Relaxed structures: Ti2Pd

A uniaxial stress strained Ti2Pd along [001]. Positive strain is tensile. The atoms and the rest of the lattice relaxed, so that the only stress is the imposed one.

Ti2Pd (I4/mmm), +0.5% uniaxial strain along [001], relaxed in r2SCAN (VASP):
{"group": "I4/mmm", "cell": {"a": 3.098, "c": 9.996}, "sites": [["Pd", "2a", 0, 0, 0], ["Ti", "4e", 0, 0, 0.3359]]}

Ti2Pd (I4/mmm), +0.5% uniaxial strain along [001], relaxed in PBEsol (VASP):
{"group": "I4/mmm", "cell": {"a": 3.078, "c": 9.837}, "sites": [["Pd", "2a", 0, 0, 0], ["Ti", "4e", 0, 0, 0.3357]]}

Ti2Pd (I4/mmm), +1% uniaxial strain along [001], relaxed in r2SCAN (VASP):
{"group": "I4/mmm", "cell": {"a": 3.092, "c": 10.046}, "sites": [["Pd", "2a", 0, 0, 0], ["Ti", "4e", 0, 0, 0.3359]]}

Ti2Pd (I4/mmm), +1% uniaxial strain along [001], relaxed in PBEsol (VASP):
{"group": "I4/mmm", "cell": {"a": 3.072, "c": 9.886}, "sites": [["Pd", "2a", 0, 0, 0], ["Ti", "4e", 0, 0, 0.3357]]}

Ti2Pd (I4/mmm), +1.5% uniaxial strain along [001], relaxed in r2SCAN (VASP):
{"group": "I4/mmm", "cell": {"a": 3.086, "c": 10.095}, "sites": [["Pd", "2a", 0, 0, 0], ["Ti", "4e", 0, 0, 0.3359]]}

Ti2Pd (I4/mmm), +1.5% uniaxial strain along [001], relaxed in PBEsol (VASP):
{"group": "I4/mmm", "cell": {"a": 3.066, "c": 9.935}, "sites": [["Pd", "2a", 0, 0, 0], ["Ti", "4e", 0, 0, 0.3357]]}

Ti2Pd (I4/mmm), +1.5% uniaxial strain along [001], other dimensions held, relaxed in r2SCAN (VASP):
{"group": "I4/mmm", "cell": {"a": 3.104, "c": 10.095}, "sites": [["Pd", "2a", 0, 0, 0], ["Ti", "4e", 0, 0, 0.3361]]}

Ti2Pd (I4/mmm), +1.5% uniaxial strain along [001], other dimensions held, relaxed in PBEsol (VASP):
{"group": "I4/mmm", "cell": {"a": 3.084, "c": 9.935}, "sites": [["Pd", "2a", 0, 0, 0], ["Ti", "4e", 0, 0, 0.3358]]}
